Relaxed structures: PtO2

In a sheet of PtO2, every Pt atom was replaced by Ru, Sn or Ir. Each began in the structure of PtO2, and the atoms and the in-plane lattice relaxed within its symmetry.

A sheet of PtO2, relaxed in r2SCAN (VASP):
3
Lattice="3.1237 0 0 -1.5619 2.7052 0 0 0 14.8761" pbc="T T F"
O 0 1.803 6.493
Pt 0 0 7.438
O 1.562 0.902 8.384

A sheet of PtO2, relaxed in r2SCAN+rVV10 (VASP):
3
Lattice="3.1169 0 0 -1.5585 2.6993 0 0 0 14.8761" pbc="T T F"
O 0 1.8 6.488
Pt 0 0 7.438
O 1.558 0.9 8.388

A sheet of RuO2, unstable to distortion according to a learned potential, relaxed in r2SCAN (VASP):
3
Lattice="3.0778 0 0 -1.5389 2.6655 0 0 0 14.8958" pbc="T T F"
O 0 1.777 6.55
Ru 0 0 7.448
O 1.539 0.888 8.346

A sheet of RuO2, unstable to distortion according to a learned potential, relaxed in PBEsol (GPAW):
3
Lattice="3.0502 0 0 -1.5251 2.6415 0 0 0 14.8958" pbc="T T F"
O 0 1.761 6.543
Ru 0 0 7.448
O 1.525 0.881 8.353

A sheet of RuO2, unstable to distortion according to a learned potential, relaxed in LDA (VASP):
3
Lattice="3.0586 0 0 -1.5293 2.6489 0 0 0 14.8958" pbc="T T F"
O 0 1.766 6.58
Ru 0 0 7.448
O 1.529 0.883 8.316

A sheet of RuO2, unstable to distortion according to a learned potential, relaxed in r2SCAN+rVV10 (VASP):
3
Lattice="3.0644 0 0 -1.5322 2.6538 0 0 0 14.8958" pbc="T T F"
O 0 1.769 6.532
Ru 0 0 7.448
O 1.532 0.885 8.364

A sheet of SnO2, relaxed in r2SCAN+rVV10 (VASP):
3
Lattice="3.1809 0 0 -1.5904 2.7547 0 0 0 14.9608" pbc="T T F"
O 0 1.836 6.483
Sn 0 0 7.48
O 1.59 0.918 8.477

A sheet of IrO2, relaxed in r2SCAN (VASP):
3
Lattice="3.1281 0 0 -1.5641 2.709 0 0 0 14.9004" pbc="T T F"
O 0 1.806 6.546
Ir 0 0 7.45
O 1.564 0.903 8.355

A sheet of IrO2, relaxed in LDA (VASP):
3
Lattice="3.1099 0 0 -1.5549 2.6932 0 0 0 14.9004" pbc="T T F"
O 0 1.795 6.569
Ir 0 0 7.45
O 1.555 0.898 8.331

A sheet of IrO2, relaxed in r2SCAN+rVV10 (VASP):
3
Lattice="3.122 0 0 -1.561 2.7038 0 0 0 14.9004" pbc="T T F"
O 0 1.803 6.542
Ir 0 0 7.45
O 1.561 0.901 8.359

A sheet of SnO2, held on the lattice of PtO2, relaxed in r2SCAN (VASP):
3
Lattice="3.124 0 0 -1.562 2.7054 0 0 0 14.8761" pbc="T T F"
O 0 1.804 6.411
Sn 0 0 7.438
O 1.562 0.902 8.465

A sheet of SnO2, held on the lattice of PtO2, relaxed in PBEsol (GPAW):
3
Lattice="3.1137 0 0 -1.5568 2.6965 0 0 0 14.8761" pbc="T T F"
O 0 1.798 6.399
Sn 0 0 7.438
O 1.557 0.899 8.477

A sheet of SnO2, held on the lattice of PtO2, relaxed in LDA (VASP):
3
Lattice="3.1066 0 0 -1.5533 2.6904 0 0 0 14.8761" pbc="T T F"
O 0 1.794 6.41
Sn 0 0 7.438
O 1.553 0.897 8.466

A sheet of SnO2, held on the lattice of PtO2, relaxed in r2SCAN+rVV10 (VASP):
3
Lattice="3.1178 0 0 -1.5589 2.7001 0 0 0 14.8761" pbc="T T F"
O 0 1.8 6.411
Sn 0 0 7.438
O 1.559 0.9 8.465
